Tetragonal Ta2IrCu from first principles

Ta2IrCu was modelled from Ta2RuCu (I4/mmm; itself made from TaRu by substitution) by replacing Ru by Ir.

How was it computed?
The DFT code relaxed the cell in PBEsol, with the DFT code's soft PAW datasets, plane waves to 420 eV, Gaussian smearing of 0.1 eV. A copy was also relaxed with the machine-learned potential SevenNet-0.

Computing times, on virtual CPUs of a shared Intel Xeon (Granite Rapids) server
Method | k-points | One run
PBEsol | 14×14×14 | 1.7 min on 1 CPU
r2SCAN | 14×14×14 | 1.7 min on 1 CPU
SevenNet-0 | n/a | under 1 s on 1 CPU
One run is the wall time to compute the 4-atom cell from scratch, at fixed geometry with those k-points, plus any analysis of its bands, orbitals and charges, which differs between methods.

The plasma energy is the unscreened one, from the bands' slopes on the Fermi surface, which was sampled on a fine grid of its own, and not on the k-mesh. It is not the plasmon's energy, which is shifted by transitions between bands. Among metals that have been measured, Drude fits to optical data mostly come within 10% of such values for simple and noble metals. They are up to about 40% lower for transition metals and their compounds, and lower still for strongly correlated ones. The mean over directions is a root mean square. Spin-orbit coupling can matter with Ir and Ta: in tests on metals with 5d elements, it lowered the plasma energy by 5% typically and 17% at most. The resistivity is only the part that phonons cause in a perfect, ordered crystal, by the Boltzmann equation with harmonic phonons and no thermal expansion. In tests, half of 39 compounds measured 1.2 to 2 times PBEsol's, in part from their defects. A third measured more, carbides often several times as much, and a few somewhat less. Spin-orbit coupling is left out, and can matter with Ir or Ta: in tests with Ta, W, Re, Ir and Pt, leaving it out put the resistivity 4 to 36% low. The mean over directions is the inverse of the mean conductivity, and is near a polycrystal's value.

Where are the atoms?
data_Ta2IrCu
_symmetry_space_group_name_H-M 'I4/mmm'
_symmetry_Int_Tables_number 139
_cell_length_a 3.913
_cell_length_b 3.913
_cell_length_c 7.874
_cell_angle_alpha 90
_cell_angle_beta 90
_cell_angle_gamma 90
loop_
_atom_site_label
_atom_site_fract_x
_atom_site_fract_y
_atom_site_fract_z
Cu1 0 0 0.5
Ir1 0 0 0
Ta1 0 0.5 0.25

What is known of its stability?
At 0 K, PBEsol finds no imaginary vibration in a supercell of 108 atoms, though SevenNet-0 finds it unstable against strain.

What does the calculation predict?
Formation energy (eV/atom): PBEsol gives −0.209, SevenNet-0 gives −0.187
Volume per atom (Å³): PBEsol gives 15.07, SevenNet-0 gives 15.63
Resistivity from phonons at 300 K (mean over directions), in μΩ cm: PBEsol gives 23.0
Drude plasma energy (mean over directions), in eV: PBEsol gives 5.72

It has no band gap in PBEsol, and the states at the Fermi level are mainly Ta d and Ir d.